Relaxed structures: Pd8Si

In Pd8Si, a fraction x of the Pd atoms was replaced by Pt. Every composition used one cell of 9 atoms with 8 of these sites, and the atoms and the lattice relaxed.

Pd8Si (I4/mmm), unstable to distortion according to a learned potential, relaxed in PBEsol (GPAW):
{"group": "I4/mmm", "cell": {"a": 8.135, "c": 3.878}, "sites": [["Pd", "8h", 0.1628, 0.1628, 0.5], ["Pd", "8i", 0, 0.3287, 0], ["Si", "2a", 0, 0, 0]]}

Pd8Si (I4/mmm), unstable to distortion according to a learned potential, relaxed in SOGGA (VASP):
{"group": "I4/mmm", "cell": {"a": 8.095, "c": 3.856}, "sites": [["Pd", "8h", 0.1628, 0.1628, 0.5], ["Pd", "8i", 0, 0.3287, 0], ["Si", "2a", 0, 0, 0]]}

Pd5Pt3Si (Imm2), unstable to distortion according to a learned potential, relaxed in PBEsol (GPAW):
{"group": "Imm2", "cell": {"a": 3.889, "b": 8.165, "c": 8.179}, "sites": [["Pd", "2a", 0, 0, 0.3304], ["Pd", "4d", 0, 0.3291, 0.9995], ["Pd", "4d", 0, 0.3363, 0.3354], ["Pt", "2a", 0, 0, 0.6729], ["Pt", "4d", 0, 0.3373, 0.661], ["Si", "2a", 0, 0, 0.0048]]}

Pd5Pt3Si (Imm2), unstable to distortion according to a learned potential, relaxed in SOGGA (VASP):
{"group": "Imm2", "cell": {"a": 3.866, "b": 8.129, "c": 8.139}, "sites": [["Pd", "2a", 0, 0, 0.3302], ["Pd", "4d", 0, 0.3291, 0.9996], ["Pd", "4d", 0, 0.3364, 0.3357], ["Pt", "2a", 0, 0, 0.6729], ["Pt", "4d", 0, 0.3372, 0.6611], ["Si", "2a", 0, 0, 0.0041]]}

Pd4Pt4Si (Cm), unstable to distortion according to a learned potential, relaxed in PBEsol (GPAW):
{"group": "Cm", "cell": {"a": 11.545, "b": 3.907, "c": 8.162, "beta": 134.94}, "sites": [["Pd", "2a", 0.0003, 0, 0.6706], ["Pd", "2a", 0.1637, 0.5, 0.3272], ["Pd", "2a", 0.3288, 0, 0.3291], ["Pd", "2a", 0.3368, 0, 0.0016], ["Pt", "2a", 0.0003, 0, 0.327], ["Pt", "2a", 0.1627, 0.5, 0.0016], ["Pt", "2a", 0.1715, 0.5, 0.6716], ["Pt", "2a", 0.3377, 0, 0.6757], ["Si", "2a", 0.4981, 0.5, 0.9956]]}

Pd4Pt4Si (Cm), unstable to distortion according to a learned potential, relaxed in SOGGA (VASP):
{"group": "Cm", "cell": {"a": 11.493, "b": 3.881, "c": 8.126, "beta": 134.93}, "sites": [["Pd", "2a", 0.0003, 0, 0.6707], ["Pd", "2a", 0.1636, 0.5, 0.3269], ["Pd", "2a", 0.3288, 0, 0.329], ["Pd", "2a", 0.337, 0, 0.0015], ["Pt", "2a", 0.0003, 0, 0.3272], ["Pt", "2a", 0.1627, 0.5, 0.0015], ["Pt", "2a", 0.1714, 0.5, 0.6715], ["Pt", "2a", 0.3376, 0, 0.6756], ["Si", "2a", 0.4983, 0.5, 0.996]]}

Pd2Pt6Si (Immm), unstable to distortion according to a learned potential, relaxed in PBEsol (GPAW):
{"group": "Immm", "cell": {"a": 3.884, "b": 8.193, "c": 8.269}, "sites": [["Pd", "4g", 0, 0.3291, 0], ["Pt", "4i", 0, 0, 0.3295], ["Pt", "8l", 0, 0.3371, 0.3378], ["Si", "2a", 0, 0, 0]]}

Pd2Pt6Si (Immm), unstable to distortion according to a learned potential, relaxed in SOGGA (VASP):
{"group": "Immm", "cell": {"a": 3.859, "b": 8.16, "c": 8.236}, "sites": [["Pd", "4g", 0, 0.3292, 0], ["Pt", "4i", 0, 0, 0.3295], ["Pt", "8l", 0, 0.3372, 0.3378], ["Si", "2a", 0, 0, 0]]}

Pt8Si (I4/mmm), unstable to distortion according to a learned potential, relaxed in PBEsol (GPAW):
{"group": "I4/mmm", "cell": {"a": 8.231, "c": 3.913}, "sites": [["Pt", "8h", 0.1623, 0.1623, 0.5], ["Pt", "8i", 0, 0.3281, 0], ["Si", "2a", 0, 0, 0]]}

Pt8Si (I4/mmm), unstable to distortion according to a learned potential, relaxed in SOGGA (VASP):
{"group": "I4/mmm", "cell": {"a": 8.203, "c": 3.886}, "sites": [["Pt", "8h", 0.1622, 0.1622, 0.5], ["Pt", "8i", 0, 0.3283, 0], ["Si", "2a", 0, 0, 0]]}
